Relaxed structures: Y2In2SeS5

In Y2In2SeS5, every Y atom was replaced by Sc, La or Lu. Each began in the structure of Y2In2SeS5, and the atoms and the lattice relaxed within its symmetry.

Sc2In2SeS5 (Cm), relaxed in rev-vdW-DF2 (VASP):
{"group": "Cm", "cell": {"a": 19.661, "b": 3.866, "c": 6.693, "beta": 109.84}, "sites": [["In", "2a", 0.2862, 0.5, 0.1197], ["In", "2a", 0.2899, 0, 0.6238], ["S", "2a", 0.0654, 0.5, 0.2321], ["S", "2a", 0.226, 0, 0.2294], ["S", "2a", 0.2272, 0.5, 0.7248], ["S", "2a", 0.4179, 0.5, 0.2522], ["S", "2a", 0.4211, 0, 0.7535], ["Sc", "2a", 0.0003, 0, 0.0052], ["Sc", "2a", 0.4988, 0, 0.4933], ["Se", "2a", 0.0739, 0, 0.7394]]}

Sc2In2SeS5 (Cm), relaxed in r2SCAN+D3(BJ) (VASP):
{"group": "Cm", "cell": {"a": 19.677, "b": 3.861, "c": 6.685, "beta": 109.81}, "sites": [["In", "2a", 0.2866, 0.5, 0.1201], ["In", "2a", 0.29, 0, 0.6236], ["S", "2a", 0.0643, 0.5, 0.2311], ["S", "2a", 0.2285, 0, 0.2314], ["S", "2a", 0.2297, 0.5, 0.7275], ["S", "2a", 0.4169, 0.5, 0.2512], ["S", "2a", 0.4197, 0, 0.7522], ["Sc", "2a", 0.4984, 0, 0.4934], ["Sc", "2a", 0.4996, 0.5, 0.0042], ["Se", "2a", 0.0728, 0, 0.7385]]}

La2In2SeS5 (Cm), relaxed in rev-vdW-DF2 (VASP):
{"group": "Cm", "cell": {"a": 18.725, "b": 4.279, "c": 7.411, "beta": 113.27}, "sites": [["In", "2a", 0.226, 0.5, 0.0611], ["In", "2a", 0.233, 0, 0.5636], ["La", "2a", 0.4869, 0.5, 0.9916], ["La", "2a", 0.4973, 0, 0.4937], ["S", "2a", 0.083, 0.5, 0.921], ["S", "2a", 0.0892, 0, 0.4182], ["S", "2a", 0.2765, 0, 0.2714], ["S", "2a", 0.2788, 0.5, 0.7828], ["S", "2a", 0.4155, 0, 0.0893], ["Se", "2a", 0.4071, 0.5, 0.5673]]}

La2In2SeS5 (Cm), relaxed in r2SCAN+D3(BJ) (VASP):
{"group": "Cm", "cell": {"a": 19.273, "b": 4.225, "c": 7.317, "beta": 112.27}, "sites": [["In", "2a", 0.2227, 0.5, 0.0572], ["In", "2a", 0.228, 0, 0.5596], ["La", "2a", 0.4918, 0.5, 0.9956], ["La", "2a", 0.4989, 0, 0.4958], ["S", "2a", 0.0867, 0.5, 0.9232], ["S", "2a", 0.0914, 0, 0.4218], ["S", "2a", 0.2703, 0, 0.2664], ["S", "2a", 0.2722, 0.5, 0.7755], ["S", "2a", 0.4201, 0, 0.0919], ["Se", "2a", 0.4112, 0.5, 0.5731]]}

Lu2In2SeS5 (Cm), relaxed in rev-vdW-DF2 (VASP):
{"group": "Cm", "cell": {"a": 19.718, "b": 3.966, "c": 6.866, "beta": 110.33}, "sites": [["In", "2a", 0.283, 0.5, 0.1162], ["In", "2a", 0.2865, 0, 0.6204], ["Lu", "2a", 0.0015, 0, 0.0056], ["Lu", "2a", 0.4997, 0, 0.4953], ["S", "2a", 0.0696, 0.5, 0.2369], ["S", "2a", 0.2266, 0, 0.2296], ["S", "2a", 0.2277, 0.5, 0.7254], ["S", "2a", 0.4152, 0.5, 0.2491], ["S", "2a", 0.4181, 0, 0.751], ["Se", "2a", 0.0787, 0, 0.7438]]}

Lu2In2SeS5 (Cm), relaxed in r2SCAN+D3(BJ) (VASP):
{"group": "Cm", "cell": {"a": 19.729, "b": 3.957, "c": 6.851, "beta": 110.25}, "sites": [["In", "2a", 0.2833, 0.5, 0.1169], ["In", "2a", 0.2868, 0, 0.621], ["Lu", "2a", 0.0011, 0, 0.0047], ["Lu", "2a", 0.4988, 0, 0.4943], ["S", "2a", 0.0685, 0.5, 0.2358], ["S", "2a", 0.2293, 0, 0.2326], ["S", "2a", 0.2305, 0.5, 0.7285], ["S", "2a", 0.4141, 0.5, 0.2476], ["S", "2a", 0.417, 0, 0.7501], ["Se", "2a", 0.0772, 0, 0.7418]]}

La2In2SeS5 (Cm), held on the lattice of Y2In2SeS5, relaxed in HSE06+D3 (VASP):
{"group": "Cm", "cell": {"a": 19.91, "b": 4.019, "c": 6.962, "beta": 110.43}, "sites": [["In", "2a", 0.2775, 0.5, 0.1095], ["In", "2a", 0.2813, 0, 0.6147], ["La", "2a", 0.0051, 0, 0.0082], ["La", "2a", 0.4999, 0, 0.498], ["S", "2a", 0.08, 0.5, 0.2513], ["S", "2a", 0.2284, 0, 0.231], ["S", "2a", 0.2296, 0.5, 0.7261], ["S", "2a", 0.4062, 0.5, 0.2371], ["S", "2a", 0.4096, 0, 0.7466], ["Se", "2a", 0.0888, 0, 0.751]]}

La2In2SeS5 (Cm), held on the lattice of Y2In2SeS5, relaxed in rev-vdW-DF2 (VASP):
{"group": "Cm", "cell": {"a": 19.667, "b": 4.031, "c": 6.977, "beta": 110.75}, "sites": [["In", "2a", 0.2741, 0.5, 0.1048], ["In", "2a", 0.2804, 0, 0.6144], ["La", "2a", 0.0101, 0, 0.0139], ["La", "2a", 0.4987, 0, 0.4965], ["S", "2a", 0.0851, 0.5, 0.2618], ["S", "2a", 0.2228, 0, 0.2266], ["S", "2a", 0.2244, 0.5, 0.7187], ["S", "2a", 0.4066, 0.5, 0.2326], ["S", "2a", 0.4124, 0, 0.755], ["Se", "2a", 0.092, 0, 0.7489]]}

La2In2SeS5 (Cm), held on the lattice of Y2In2SeS5, relaxed in r2SCAN+D3(BJ) (VASP):
{"group": "Cm", "cell": {"a": 19.71, "b": 4.023, "c": 6.965, "beta": 110.66}, "sites": [["In", "2a", 0.275, 0.5, 0.1067], ["In", "2a", 0.2804, 0, 0.6144], ["La", "2a", 0.0079, 0, 0.0112], ["La", "2a", 0.4994, 0, 0.497], ["S", "2a", 0.0833, 0.5, 0.257], ["S", "2a", 0.226, 0, 0.2297], ["S", "2a", 0.2276, 0.5, 0.7229], ["S", "2a", 0.4058, 0.5, 0.2342], ["S", "2a", 0.4106, 0, 0.7502], ["Se", "2a", 0.0906, 0, 0.75]]}
